Relaxed structures: Ta2NbAl9

One point defect at a time was put into Ta2NbAl9: Nb vacancy; Al-on-Nb antisite. The perfect cell has 48 atoms. Its lattice was held, and the atoms relaxed.

Ta2NbAl9 (I4/mmm), relaxed in r2SCAN+rVV10:
{"group": "I4/mmm", "cell": {"a": 3.829, "c": 25.554}, "sites": [["Al", "2b", 0, 0, 0.5], ["Al", "4d", 0, 0.5, 0.25], ["Al", "4e", 0, 0, 0.1665], ["Al", "8g", 0, 0.5, 0.0837], ["Nb", "2a", 0, 0, 0], ["Ta", "4e", 0, 0, 0.3331]]}

A neutral Nb vacancy in Ta2NbAl9 (I4/mmm), 48-atom cell, relaxed in r2SCAN:
{"group": "C2/m", "cell": {"a": 10.847, "b": 10.847, "c": 13.073, "beta": 101.97}, "sites": [["Al", "4g", 0, 0.2398, 0], ["Al", "4h", 0, 0.1247, 0.5], ["Al", "4h", 0, 0.3747, 0.5], ["Al", "4i", 0.0819, 0, 0.3277], ["Al", "4i", 0.083, 0.5, 0.3321], ["Al", "4i", 0.24, 0, 0.9998], ["Al", "8j", 0.0831, 0.3756, 0.8345], ["Al", "8j", 0.0838, 0.126, 0.8314], ["Al", "8j", 0.1658, 0.3755, 0.1656], ["Al", "8j", 0.1672, 0.25, 0.6686], ["Al", "8j", 0.1681, 0.126, 0.1685], ["Al", "8j", 0.2497, 0.125, 0.5], ["Nb", "2b", 0, 0.5, 0], ["Nb", "4e", 0.25, 0.25, 0], ["Ta", "4i", 0.1661, 0, 0.6661], ["Ta", "4i", 0.1672, 0.5, 0.6666], ["Ta", "8j", 0.0834, 0.2495, 0.3337]]}

A neutral Nb vacancy in Ta2NbAl9 (I4/mmm), 48-atom cell, relaxed in PBEsol:
{"group": "C2/m", "cell": {"a": 10.824, "b": 10.824, "c": 13.07, "beta": 101.95}, "sites": [["Al", "4g", 0, 0.2393, 0], ["Al", "4h", 0, 0.1248, 0.5], ["Al", "4h", 0, 0.3747, 0.5], ["Al", "4i", 0.0821, 0, 0.3284], ["Al", "4i", 0.083, 0.5, 0.3322], ["Al", "4i", 0.2394, 0, 0.9999], ["Al", "8j", 0.0831, 0.3757, 0.8347], ["Al", "8j", 0.0838, 0.126, 0.8315], ["Al", "8j", 0.1657, 0.3756, 0.1654], ["Al", "8j", 0.1672, 0.25, 0.6686], ["Al", "8j", 0.1681, 0.126, 0.1683], ["Al", "8j", 0.2498, 0.125, 0.5], ["Nb", "2b", 0, 0.5, 0], ["Nb", "4e", 0.25, 0.25, 0], ["Ta", "4i", 0.1661, 0, 0.6662], ["Ta", "4i", 0.1672, 0.5, 0.6667], ["Ta", "8j", 0.0834, 0.2495, 0.3336]]}

A neutral Al-on-Nb antisite in Ta2NbAl9 (I4/mmm), 48-atom cell, relaxed in r2SCAN:
{"group": "C2/m", "cell": {"a": 10.847, "b": 10.847, "c": 13.073, "beta": 101.97}, "sites": [["Al", "2a", 0, 0, 0], ["Al", "4g", 0, 0.2504, 0], ["Al", "4h", 0, 0.1249, 0.5], ["Al", "4h", 0, 0.3749, 0.5], ["Al", "4i", 0.0829, 0, 0.3319], ["Al", "4i", 0.0833, 0.5, 0.333], ["Al", "4i", 0.2494, 0.5, 0.9999], ["Al", "8j", 0.0826, 0.3757, 0.8333], ["Al", "8j", 0.0852, 0.1269, 0.8331], ["Al", "8j", 0.1659, 0.3757, 0.1666], ["Al", "8j", 0.167, 0.2499, 0.668], ["Al", "8j", 0.1686, 0.1267, 0.1669], ["Al", "8j", 0.2498, 0.1251, 0.5], ["Nb", "2b", 0, 0.5, 0], ["Nb", "4e", 0.25, 0.25, 0], ["Ta", "4i", 0.1663, 0, 0.6668], ["Ta", "4i", 0.1673, 0.5, 0.667], ["Ta", "8j", 0.0832, 0.2495, 0.3329]]}

A neutral Al-on-Nb antisite in Ta2NbAl9 (I4/mmm), 48-atom cell, relaxed in PBEsol:
{"group": "C2/m", "cell": {"a": 10.824, "b": 10.824, "c": 13.07, "beta": 101.95}, "sites": [["Al", "2a", 0, 0, 0], ["Al", "4g", 0, 0.2507, 0], ["Al", "4h", 0, 0.1249, 0.5], ["Al", "4h", 0, 0.3748, 0.5], ["Al", "4i", 0.0828, 0, 0.3316], ["Al", "4i", 0.0834, 0.5, 0.3332], ["Al", "4i", 0.2492, 0.5, 0], ["Al", "8j", 0.0825, 0.3759, 0.8333], ["Al", "8j", 0.0855, 0.1272, 0.8329], ["Al", "8j", 0.1657, 0.3758, 0.1666], ["Al", "8j", 0.1669, 0.2499, 0.6676], ["Al", "8j", 0.169, 0.1271, 0.1671], ["Al", "8j", 0.2498, 0.125, 0.5001], ["Nb", "2b", 0, 0.5, 0], ["Nb", "4e", 0.25, 0.25, 0], ["Ta", "4i", 0.1662, 0, 0.6669], ["Ta", "4i", 0.1674, 0.5, 0.667], ["Ta", "8j", 0.0832, 0.2494, 0.3329]]}

A neutral Al-on-Nb antisite in Ta2NbAl9 (I4/mmm), 48-atom cell, relaxed in r2SCAN+rVV10:
{"group": "C2/m", "cell": {"a": 10.83, "b": 10.83, "c": 13.061, "beta": 101.96}, "sites": [["Al", "2a", 0, 0, 0], ["Al", "4g", 0, 0.2504, 0], ["Al", "4h", 0, 0.1249, 0.5], ["Al", "4h", 0, 0.3749, 0.5], ["Al", "4i", 0.0829, 0, 0.3319], ["Al", "4i", 0.0833, 0.5, 0.333], ["Al", "4i", 0.2494, 0.5, 0.9999], ["Al", "8j", 0.0826, 0.3757, 0.8333], ["Al", "8j", 0.0851, 0.1268, 0.8331], ["Al", "8j", 0.1659, 0.3757, 0.1667], ["Al", "8j", 0.167, 0.2499, 0.6679], ["Al", "8j", 0.1686, 0.1267, 0.1669], ["Al", "8j", 0.2499, 0.125, 0.5001], ["Nb", "2b", 0, 0.5, 0], ["Nb", "4e", 0.25, 0.25, 0], ["Ta", "4i", 0.1663, 0, 0.6668], ["Ta", "4i", 0.1672, 0.5, 0.667], ["Ta", "8j", 0.0832, 0.2495, 0.333]]}
